Relaxed structures: CsCl

Films of CsCl with (001) faces were cut to different thicknesses. Each has the bulk's composition, and bare surfaces. The in-plane lattice was held at the bulk's, and all atoms relaxed.

The (001) surface of CsCl (Fm-3m), 10.3 Å film, relaxed in PBEsol (VASP):
6
Lattice="4.8792 0 0 0 4.8792 0 0 0 19.8877" pbc="T T F"
Cl 0 0 6.526
Cs 2.44 2.44 6.523
Cs 0 0 9.944
Cl 2.44 2.44 9.944
Cl 0 0 13.362
Cs 2.44 2.44 13.365
